Relaxed structures: Ga3N2As

Hydrostatic pressure was applied to Ga3N2As. The atoms and the lattice relaxed at each pressure.

Ga3N2As (R3), at 1.5 GPa, relaxed in r2SCAN (VASP):
{"group": "R3", "cell": {"a": 5.976, "c": 16.965}, "sites": [["As", "3a", 0, 0, 0.2168], ["As", "3a", 0, 0, 0.5345], ["Ga", "3a", 0, 0, 0.3556], ["Ga", "3a", 0, 0, 0.673], ["Ga", "3a", 0, 0, 0.9988], ["Ga", "9b", 0.0157, 0.7181, 0.8241], ["N", "3a", 0, 0, 0.8743], ["N", "9b", 0.0026, 0.6536, 0.3749]]}

Ga3N2As (R3), at 1.5 GPa, relaxed in PBEsol (VASP):
{"group": "R3", "cell": {"a": 5.961, "c": 16.924}, "sites": [["As", "3a", 0, 0, 0.2184], ["As", "3a", 0, 0, 0.5333], ["Ga", "3a", 0, 0, 0.3578], ["Ga", "3a", 0, 0, 0.6726], ["Ga", "3a", 0, 0, 0.9982], ["Ga", "9b", 0.0187, 0.7206, 0.8237], ["N", "3a", 0, 0, 0.8745], ["N", "9b", 0.0022, 0.652, 0.3746]]}

Ga3N2As (R3), at 3 GPa, relaxed in r2SCAN (VASP):
{"group": "R3", "cell": {"a": 5.953, "c": 16.897}, "sites": [["As", "3a", 0, 0, 0.2173], ["As", "3a", 0, 0, 0.5341], ["Ga", "3a", 0, 0, 0.3562], ["Ga", "3a", 0, 0, 0.6728], ["Ga", "3a", 0, 0, 0.9985], ["Ga", "9b", 0.0167, 0.7187, 0.8241], ["N", "3a", 0, 0, 0.8746], ["N", "9b", 0.0023, 0.653, 0.3748]]}

Ga3N2As (R3), at 3 GPa, relaxed in PBEsol (VASP):
{"group": "R3", "cell": {"a": 5.936, "c": 16.862}, "sites": [["As", "3a", 0, 0, 0.467], ["As", "3a", 0, 0, 0.781], ["Ga", "3a", 0, 0, 0.002], ["Ga", "3a", 0, 0, 0.3276], ["Ga", "3a", 0, 0, 0.6416], ["Ga", "9b", 0.0545, 0.6864, 0.843], ["N", "3a", 0, 0, 0.1252], ["N", "9b", 0.0171, 0.6818, 0.9588]]}

Ga3N2As (R3), at 4.5 GPa, relaxed in r2SCAN (VASP):
{"group": "R3", "cell": {"a": 5.931, "c": 16.839}, "sites": [["As", "3a", 0, 0, 0.2179], ["As", "3a", 0, 0, 0.5339], ["Ga", "3a", 0, 0, 0.3568], ["Ga", "3a", 0, 0, 0.6726], ["Ga", "3a", 0, 0, 0.9982], ["Ga", "9b", 0.0175, 0.7191, 0.824], ["N", "3a", 0, 0, 0.8749], ["N", "9b", 0.002, 0.6524, 0.3746]]}

Ga3N2As (R3), at 4.5 GPa, relaxed in PBEsol (VASP):
{"group": "R3", "cell": {"a": 5.913, "c": 16.807}, "sites": [["As", "3a", 0, 0, 0.2196], ["As", "3a", 0, 0, 0.5328], ["Ga", "3a", 0, 0, 0.359], ["Ga", "3a", 0, 0, 0.6722], ["Ga", "3a", 0, 0, 0.9978], ["Ga", "9b", 0.0207, 0.7218, 0.8236], ["N", "3a", 0, 0, 0.875], ["N", "9b", 0.0016, 0.651, 0.3743]]}
